HgNiP2O7 (C2/c)

The starting structure is that of PdHgP2O7 (C2/c), with Pd replaced by Ni.

VASP relaxed the atoms and the lattice in PBE+U, with PBE PAW potentials (O, P, Ni_pv, Hg), a 520 eV cutoff, Gaussian smearing of 0.05 eV, U = 6.2 eV on Ni d and 5×5×3 k-points along the computed cell's own vectors. r2SCAN was run once at that geometry, with no U, from the same starting spins. The spins are collinear and spin–orbit coupling is left out, so no moment has an orbital part. An atom's moment is the part within a sphere round it, so the atoms' moments needn't add up to the cell's. In a test, such moments on V to Ni lay typically 0.2 to 0.4 μB from measured ordered moments. In a test, a search of spin orders like the one below ended with antiparallel spins for three in four known antiferromagnets, and with parallel ones for seven in eight ferromagnets.

Computing times, on virtual CPUs of a shared server
Method | k-points | Work | Runs | Total CPU time
PBE+U (VASP) | 5×5×3 | 1 cell of 22 atoms, relaxed | 3 | 20 h
r2SCAN (VASP) | 5×5×3 | 1 cell of 22 atoms, fixed geometry | 1 | 13 h
A total includes any relaxation, mostly from another method's geometry, and further runs for band edges, spin states, other properties or references, whose cells and meshes can differ.

The PBE+U formation energy is against the pure elements, each relaxed by the same method but with no U on Ni. It includes the fitted corrections of Wang et al. (2021) that the Materials Project uses: −0.687 eV for each O and −2.541 eV for each Ni. In a test on known compounds, such values lay typically 0.05 eV per atom from measured enthalpies, and over 0.18 in one case of ten. It doesn't show whether the crystal is stable against other compounds.

Net spin moment of the 22-atom cell: PBE+U gives 4.00 μB, r2SCAN gives 4.00 μB
Formation energy: PBE+U gives −2.084 eV/atom
Volume: PBE+U gives 14.04 Å³ per atom

In PBE+U the state given has parallel spins, and a gap at the computed k-points. Its spins started with sizes of 3 μB on Ni. The crystal was first relaxed from a start with parallel spins, and one other pattern of signs was then tried at that geometry. The first state is the one given. The other had antiparallel spins that cancel, and lay 6 meV per atom of Ni above it. So small a difference leaves the true order open. The relaxation kept the symmetry of the atoms and their starting spins. Any distortions of under 0.02 Å were then averaged out.

The crystal is monoclinic, C2/c (No. 15), with a = 14.519 Å, b = 4.851 Å, c = 8.940 Å, β = 101.1°. These and the sites are of the conventional cell, and the computed one has 22 atoms.

Element | Site | Position | Spin moment in PBE+U (μB) | Spin moment in r2SCAN (μB)
O | 8f | 0.1010, 0.1816, 0.4102 | 0.02 | 0.04
O | 4e | 0, 0.5501, 1/4 | 0.01 | 0.01
O | 8f | 0.3224, 0.0904, 0.2047 | 0.00 | 0.01
O | 8f | 0.0991, 0.2265, 0.1222 | 0.02 | 0.04
P | 8f | 0.0993, 0.3722, 0.2742 | 0.00 | 0.00
Ni | 4a | 0, 0, 0 | 1.82 | 1.73
Hg | 4c | 1/4, 1/4, 0 | 0.00 | 0.00